Relaxed structures: CsScS2

In CsScS2, a fraction x of the Sc atoms was replaced by La. Every composition used one cell of 12 atoms with 3 of these sites, and the atoms and the lattice relaxed.

CsScS2 (R3m), relaxed in LDA (VASP):
{"group": "R3m", "cell": {"a": 3.777, "c": 23.48}, "sites": [["Cs", "3a", 0, 0, 0.0001], ["S", "3a", 0, 0, 0.5605], ["S", "3a", 0, 0, 0.7765], ["Sc", "3a", 0, 0, 0.1686]]}

CsScS2 (R3m), relaxed in vdW-DF3-opt1 (Quantum ESPRESSO):
{"group": "R3m", "cell": {"a": 3.819, "c": 23.734}, "sites": [["Cs", "3a", 0, 0, 0.0001], ["S", "3a", 0, 0, 0.5604], ["S", "3a", 0, 0, 0.7766], ["Sc", "3a", 0, 0, 0.1685]]}

CsScS2 (R3m), relaxed in HISS (our DFT code):
{"group": "R3m", "cell": {"a": 3.859, "c": 23.9}, "sites": [["Cs", "3a", 0, 0, 0.9999], ["S", "3a", 0, 0, 0.2226], ["S", "3a", 0, 0, 0.4404], ["Sc", "3a", 0, 0, 0.8315]]}

CsScS2 (R3m), relaxed in WC (SIESTA):
{"group": "R3m", "cell": {"a": 3.827, "c": 23.641}, "sites": [["Cs", "3a", 0, 0, 0], ["S", "3a", 0, 0, 0.5605], ["S", "3a", 0, 0, 0.7766], ["Sc", "3a", 0, 0, 0.1685]]}

Cs3LaSc2S6 (Cm), relaxed in PBEsol (our DFT code):
{"group": "Cm", "cell": {"a": 6.88, "b": 11.912, "c": 8.254, "beta": 106.2}, "sites": [["Cs", "2a", 0.1633, 0.5, 0.0023], ["Cs", "4b", 0.1686, 0.1646, 0.9994], ["La", "2a", 0.0002, 0.5, 0.5013], ["S", "2a", 0.0821, 0, 0.315], ["S", "2a", 0.4207, 0.5, 0.6725], ["S", "4b", 0.1163, 0.3226, 0.3148], ["S", "4b", 0.3764, 0.1821, 0.673], ["Sc", "4b", 0.4972, 0.3333, 0.492]]}

Cs3LaSc2S6 (Cm), relaxed in LDA (VASP):
{"group": "Cm", "cell": {"a": 6.807, "b": 11.787, "c": 8.175, "beta": 106.19}, "sites": [["Cs", "2a", 0.1713, 0.5, 0.9996], ["Cs", "4b", 0.1642, 0.1641, 0.0001], ["La", "2a", 0.3328, 0.5, 0.4974], ["S", "2a", 0.2517, 0, 0.6861], ["S", "2a", 0.4111, 0, 0.3264], ["S", "4b", 0.2174, 0.3227, 0.6862], ["S", "4b", 0.457, 0.3172, 0.3257], ["Sc", "4b", 0.3362, 0.1668, 0.5084]]}

Cs3LaSc2S6 (Cm), relaxed in vdW-DF3-opt1 (Quantum ESPRESSO):
{"group": "Cm", "cell": {"a": 6.876, "b": 11.906, "c": 8.277, "beta": 106.15}, "sites": [["Cs", "2a", 0.1625, 0.5, 0.0002], ["Cs", "4b", 0.169, 0.1644, 0], ["La", "2a", 0.5, 0, 0.5011], ["S", "2a", 0.0811, 0, 0.3142], ["S", "2a", 0.4214, 0.5, 0.6736], ["S", "4b", 0.1163, 0.3224, 0.3141], ["S", "4b", 0.3766, 0.1823, 0.6741], ["Sc", "4b", 0.4972, 0.3333, 0.4921]]}

Cs3LaSc2S6 (Cm), relaxed in r2SCAN+rVV10 (our DFT code):
{"group": "Cm", "cell": {"a": 6.922, "b": 11.985, "c": 8.353, "beta": 106.11}, "sites": [["Cs", "2a", 0.1626, 0.5, 0.9996], ["Cs", "4b", 0.1689, 0.1645, 0.9999], ["La", "2a", 0.4998, 0, 0.5004], ["S", "2a", 0.0814, 0, 0.3155], ["S", "2a", 0.4205, 0.5, 0.6725], ["S", "4b", 0.1168, 0.3223, 0.3154], ["S", "4b", 0.3765, 0.182, 0.673], ["Sc", "4b", 0.4973, 0.3333, 0.4925]]}

Cs3LaSc2S6 (Cm), relaxed in HISS (our DFT code):
{"group": "Cm", "cell": {"a": 6.947, "b": 12.028, "c": 8.351, "beta": 106.17}, "sites": [["Cs", "2a", 0.17, 0.5, 0.9978], ["Cs", "4b", 0.1649, 0.1646, 0.0008], ["La", "2a", 0.3337, 0.5, 0.5006], ["S", "2a", 0.2519, 0, 0.6834], ["S", "2a", 0.4136, 0, 0.3287], ["S", "4b", 0.2159, 0.3219, 0.6836], ["S", "4b", 0.4571, 0.3183, 0.3284], ["Sc", "4b", 0.3359, 0.1667, 0.5072]]}

Cs3LaSc2S6 (Cm), relaxed in HSE06 (our DFT code):
{"group": "Cm", "cell": {"a": 6.964, "b": 12.057, "c": 8.374, "beta": 106.15}, "sites": [["Cs", "2a", 0.1692, 0.5, 0.9966], ["Cs", "4b", 0.1652, 0.1649, 0.001], ["La", "2a", 0.3337, 0.5, 0.5006], ["S", "2a", 0.2514, 0, 0.683], ["S", "2a", 0.4142, 0, 0.3293], ["S", "4b", 0.2159, 0.3221, 0.6832], ["S", "4b", 0.4571, 0.3185, 0.329], ["Sc", "4b", 0.3359, 0.1667, 0.5073]]}

Cs3LaSc2S6 (Cm), relaxed in WC (SIESTA):
{"group": "Cm", "cell": {"a": 6.89, "b": 11.931, "c": 8.254, "beta": 106.24}, "sites": [["Cs", "2a", 0.1709, 0.5, 0.9987], ["Cs", "4b", 0.1643, 0.1643, 0.0001], ["La", "2a", 0.3333, 0.5, 0.4989], ["S", "2a", 0.2526, 0, 0.6861], ["S", "2a", 0.411, 0, 0.3264], ["S", "4b", 0.217, 0.3222, 0.6863], ["S", "4b", 0.4571, 0.3173, 0.3258], ["Sc", "4b", 0.3361, 0.1668, 0.5079]]}

Cs3La2ScS6 (Cm), relaxed in PBEsol (our DFT code):
{"group": "Cm", "cell": {"a": 7.14, "b": 12.36, "c": 8.315, "beta": 106.72}, "sites": [["Cs", "2a", 0.496, 0.5, 0.9994], ["Cs", "4b", 0.0014, 0.3318, 0.9994], ["La", "4b", 0.1679, 0.3334, 0.5034], ["S", "2a", 0.0391, 0.5, 0.6898], ["S", "2a", 0.2998, 0.5, 0.3229], ["S", "4b", 0.0756, 0.1554, 0.6897], ["S", "4b", 0.2611, 0.1534, 0.3224], ["Sc", "2a", 0.1697, 0, 0.5083]]}

Cs3La2ScS6 (Cm), relaxed in HSE06 (our DFT code):
{"group": "Cm", "cell": {"a": 7.223, "b": 12.505, "c": 8.449, "beta": 106.64}, "sites": [["Cs", "2a", 0.4971, 0.5, 0.0001], ["Cs", "4b", 0.0007, 0.3321, 0.9985], ["La", "4b", 0.1681, 0.3334, 0.5041], ["S", "2a", 0.0383, 0.5, 0.6881], ["S", "2a", 0.3002, 0.5, 0.3248], ["S", "4b", 0.0751, 0.1552, 0.688], ["S", "4b", 0.2619, 0.1537, 0.3244], ["Sc", "2a", 0.1694, 0, 0.5074]]}

Cs3La2ScS6 (Cm), relaxed in WC (SIESTA):
{"group": "Cm", "cell": {"a": 7.154, "b": 12.385, "c": 8.319, "beta": 106.76}, "sites": [["Cs", "2a", 0.005, 0, 0.0016], ["Cs", "4b", 0.4981, 0.1686, 0.0003], ["La", "4b", 0.332, 0.1667, 0.4962], ["S", "2a", 0.1999, 0, 0.6787], ["S", "2a", 0.4614, 0, 0.3084], ["S", "4b", 0.24, 0.3471, 0.6793], ["S", "4b", 0.4232, 0.3451, 0.3086], ["Sc", "2a", 0.3304, 0.5, 0.4921]]}

CsLaS2 (started in R3m), relaxed in LDA (VASP):
{"group": "Cm", "cell": {"a": 7.325, "b": 4.228, "c": 8.274, "beta": 107.15}, "sites": [["Cs", "2a", 0.4999, 0.5, 0.9999], ["La", "2a", 0.1683, 0, 0.5049], ["S", "2a", 0.0654, 0.5, 0.6963], ["S", "2a", 0.272, 0.5, 0.3157]]}

CsLaS2 (R3m), relaxed in vdW-DF3-opt1 (Quantum ESPRESSO):
{"group": "R3m", "cell": {"a": 4.264, "c": 24.098}, "sites": [["Cs", "3a", 0, 0, 0.9998], ["La", "3a", 0, 0, 0.1684], ["S", "3a", 0, 0, 0.5656], ["S", "3a", 0, 0, 0.7718]]}

CsLaS2 (R3m), relaxed in r2SCAN+rVV10 (our DFT code):
{"group": "R3m", "cell": {"a": 4.291, "c": 24.328}, "sites": [["Cs", "3a", 0, 0, 0.9999], ["La", "3a", 0, 0, 0.1684], ["S", "3a", 0, 0, 0.5651], ["S", "3a", 0, 0, 0.7722]]}

CsLaS2 (R3m), relaxed in HISS (our DFT code):
{"group": "R3m", "cell": {"a": 4.306, "c": 24.363}, "sites": [["Cs", "3a", 0, 0, 0.9996], ["La", "3a", 0, 0, 0.1684], ["S", "3a", 0, 0, 0.5648], ["S", "3a", 0, 0, 0.7728]]}

CsLaS2 (R3m), relaxed in HSE06 (our DFT code):
{"group": "R3m", "cell": {"a": 4.314, "c": 24.449}, "sites": [["Cs", "3a", 0, 0, 0.9995], ["La", "3a", 0, 0, 0.1684], ["S", "3a", 0, 0, 0.5645], ["S", "3a", 0, 0, 0.7731]]}

CsLaS2 (started in R3m), relaxed in WC (SIESTA):
{"group": "Cm", "cell": {"a": 7.409, "b": 4.277, "c": 8.379, "beta": 107.13}, "sites": [["Cs", "2a", 0.4995, 0.5, 0.9987], ["La", "2a", 0.1685, 0, 0.5054], ["S", "2a", 0.0658, 0.5, 0.6974], ["S", "2a", 0.2718, 0.5, 0.3153]]}
